Crystal record: Na6S5O (P31m)

Na6S5O was modelled from NaO (P-62m) by replacing 83.3% of the O by S in an ordered pattern.

Structure relaxed by PBEsol in the program VASP. Also run on that structure: the hybrid PBEsol0 (our DFT code). Relaxed separately: r2SCAN (our DFT code).

Computing times, on virtual CPUs of a shared Intel Xeon (Granite Rapids) server
Method | k-points | One run
PBEsol (VASP) | 5×5×6 | not given
r2SCAN (our DFT code) | 5×5×6 | 2.8 min on 2 CPUs
PBEsol0 (our DFT code) | 3×3×4 | 5.8 min on 1 CPU
One run is the wall time to compute the 12-atom cell from scratch, at fixed geometry with those k-points, plus any analysis of its bands, orbitals and charges, which differs between methods.

The formation energy's elemental references include the S8 molecule.

data_Na6S5O
_symmetry_space_group_name_H-M 'P31m'
_symmetry_Int_Tables_number 157
_cell_length_a 7.429
_cell_length_b 7.429
_cell_length_c 5.217
_cell_angle_alpha 90
_cell_angle_beta 90
_cell_angle_gamma 120
loop_
_atom_site_label
_atom_site_fract_x
_atom_site_fract_y
_atom_site_fract_z
S1 0.3333 0.6667 0.2708
S2 0.3333 0.6667 0.6781
S3 0 0 0.9492
O1 0 0 0.2777
Na1 0 0.7201 0.4796
Na2 0 0.3706 0.9788

Property | Method and value
Band gap (eV) | PBEsol gives 0.91, PBEsol0 gives 2.78, r2SCAN gives 1.33
Formation energy (eV/atom) | PBEsol gives −0.900, r2SCAN gives −1.055
Volume per atom (Å³) | PBEsol gives 20.78, r2SCAN gives 21.03
Harmonic-mean electron mass (m_e) | PBEsol gives 0.352, r2SCAN gives 0.383
Harmonic-mean hole mass (m_e) | r2SCAN gives 2.90

In PBEsol the gap is indirect; the valence edge is mainly S p; the conduction edge is mainly S p and S s.

At 0 K, PBEsol finds it unstable against strain.